Relaxed structures: Tl2SnCl6

In Tl2SnCl6, every Tl atom was replaced by Na, Rb or Cs. Each began in the structure of Tl2SnCl6, and the atoms and the lattice relaxed within its symmetry.

Tl2SnCl6 (Fm-3m), relaxed in PBE (our DFT code):
{"group": "Fm-3m", "cell": {"a": 10.275}, "sites": [["Cl", "24e", 0, 0, 0.2404], ["Sn", "4a", 0, 0, 0], ["Tl", "8c", 0.25, 0.25, 0.25]]}

Tl2SnCl6 (Fm-3m), relaxed in optB88-vdW (SIESTA):
{"group": "Fm-3m", "cell": {"a": 10.051}, "sites": [["Cl", "24e", 0, 0, 0.2489], ["Sn", "4a", 0, 0, 0], ["Tl", "8c", 0.25, 0.25, 0.25]]}

Na2SnCl6 (Fm-3m), unstable to distortion according to a learned potential, relaxed in PBE (our DFT code):
{"group": "Fm-3m", "cell": {"a": 10.006}, "sites": [["Cl", "24e", 0, 0, 0.2457], ["Na", "8c", 0.25, 0.25, 0.25], ["Sn", "4a", 0, 0, 0]]}

Na2SnCl6 (Fm-3m), unstable to distortion according to a learned potential, relaxed in PBEsol (VASP):
{"group": "Fm-3m", "cell": {"a": 9.763}, "sites": [["Cl", "24e", 0, 0, 0.249], ["Na", "8c", 0.25, 0.25, 0.25], ["Sn", "4a", 0, 0, 0]]}

Na2SnCl6 (Fm-3m), unstable to distortion according to a learned potential, relaxed in optB88-vdW (SIESTA):
{"group": "Fm-3m", "cell": {"a": 9.869}, "sites": [["Cl", "24e", 0, 0, 0.2517], ["Na", "8c", 0.25, 0.25, 0.25], ["Sn", "4a", 0, 0, 0]]}

Rb2SnCl6 (Fm-3m), relaxed in optB88-vdW (SIESTA):
{"group": "Fm-3m", "cell": {"a": 10.143}, "sites": [["Cl", "24e", 0, 0, 0.2468], ["Rb", "8c", 0.25, 0.25, 0.25], ["Sn", "4a", 0, 0, 0]]}

Cs2SnCl6 (Fm-3m), relaxed in PBE (our DFT code):
{"group": "Fm-3m", "cell": {"a": 10.76}, "sites": [["Cl", "24e", 0, 0, 0.2304], ["Cs", "8c", 0.25, 0.25, 0.25], ["Sn", "4a", 0, 0, 0]]}

Cs2SnCl6 (Fm-3m), relaxed in optB88-vdW (SIESTA):
{"group": "Fm-3m", "cell": {"a": 10.377}, "sites": [["Cl", "24e", 0, 0, 0.2423], ["Cs", "8c", 0.25, 0.25, 0.25], ["Sn", "4a", 0, 0, 0]]}

Cs2SnCl6 (Fm-3m), held on the lattice of Tl2SnCl6, relaxed in PBE (our DFT code):
{"group": "Fm-3m", "cell": {"a": 10.276}, "sites": [["Cl", "24e", 0, 0, 0.2401], ["Cs", "8c", 0.25, 0.25, 0.25], ["Sn", "4a", 0, 0, 0]]}

Cs2SnCl6 (Fm-3m), held on the lattice of Tl2SnCl6, relaxed in PBEsol (VASP):
{"group": "Fm-3m", "cell": {"a": 9.867}, "sites": [["Cl", "24e", 0, 0, 0.2469], ["Cs", "8c", 0.25, 0.25, 0.25], ["Sn", "4a", 0, 0, 0]]}

Cs2SnCl6 (Fm-3m), held on the lattice of Tl2SnCl6, relaxed in optB88-vdW (SIESTA):
{"group": "Fm-3m", "cell": {"a": 10.051}, "sites": [["Cl", "24e", 0, 0, 0.2486], ["Cs", "8c", 0.25, 0.25, 0.25], ["Sn", "4a", 0, 0, 0]]}
